Tetragonal La2Ru3CoGa4 from first principles

The starting structure is a calculated one, made by putting other elements into a structure from the Materials Project or the Crystallography Open Database and relaxing it with the learned potential PET-OMat.

Method
r2SCAN: meta-GGA DFT (our DFT code), gave the structure
HSE06: hybrid DFT (our DFT code), relaxed for itself
PBEsol: plane-wave DFT (our DFT code), relaxed for itself
PBEsol+SOC: plane-wave DFT (VASP), at the r2SCAN geometry

Computing times, on virtual CPUs of a shared AMD EPYC server
Method | k-points | One run
r2SCAN (our DFT code) | 8×8×4 | 2.3 min on 1 CPU
PBEsol (our DFT code) | 8×8×4 | 64 s on 1 CPU
PBEsol+SOC (VASP) | 8×8×4 | not given
r2SCAN (our DFT code, second run) | 8×8×4 | 1.9 min on 4 CPUs
HSE06 (our DFT code) | 8×8×4 | 71 s on 8 CPUs
HSE12s (our DFT code) | 8×8×4 | 1.7 min on 8 CPUs
One run is the wall time to compute the 10-atom cell from scratch, at fixed geometry with those k-points, plus any analysis of its bands, orbitals and charges, which differs between methods.

The properties listed below are for a state with no moment on Co. HSE06 tends to make a metal's bands too wide and its moments too large, so a GGA is often nearer to measurement. The density of states is a broadened average over interpolated bands, and can be 20% or more from the value at the Fermi level itself.

Structure
data_La2Ru3CoGa4
_symmetry_space_group_name_H-M 'P-4m2'
_symmetry_Int_Tables_number 115
_cell_length_a 4.379
_cell_length_b 4.379
_cell_length_c 9.603
_cell_angle_alpha 90
_cell_angle_beta 90
_cell_angle_gamma 90
loop_
_atom_site_label
_atom_site_fract_x
_atom_site_fract_y
_atom_site_fract_z
Co1 0 0 0
Ga1 0.5 0 0.3822
Ga2 0.5 0 0.1089
Ru1 0.5 0.5 0
Ru2 0.5 0.5 0.5
Ru3 0 0 0.5
La1 0 0.5 0.2524

Stability
At 0 K, PBEsol finds no imaginary vibration at the zone centre.

Properties
Formation energy (eV/atom): r2SCAN gives −0.448, HSE06 gives −0.466, PBEsol gives −0.400
Volume per atom (Å³): r2SCAN gives 18.42, HSE06 gives 18.47, PBEsol gives 17.94
Bulk modulus (GPa): r2SCAN gives 111, HSE06 gives 103, PBEsol gives 117
Density of states at E_F (states/eV per atom): r2SCAN gives 0.45, HSE06 gives 0.37, PBEsol gives 0.50, PBEsol+SOC gives 0.54
Shear modulus (GPa): r2SCAN gives 30
Debye temperature from elasticity (K): r2SCAN gives 240
Highest phonon at Γ (cm⁻¹): HSE06 gives 283

It has no band gap in r2SCAN. It has none in HSE06 or HSE12s either.